Relaxed structures: CdS

In CdS, every S atom was replaced by Se or Te. Each began in the structure of CdS, and the atoms and the lattice relaxed within its symmetry.

CdSe (P42/mnm), held on the lattice of CdS, relaxed in HSE06 (VASP):
{"group": "P4_2/mnm", "cell": {"a": 7.157, "c": 4.193}, "sites": [["Cd", "4f", 0.1766, 0.1766, 0], ["Se", "4g", 0.1855, 0.8145, 0]]}
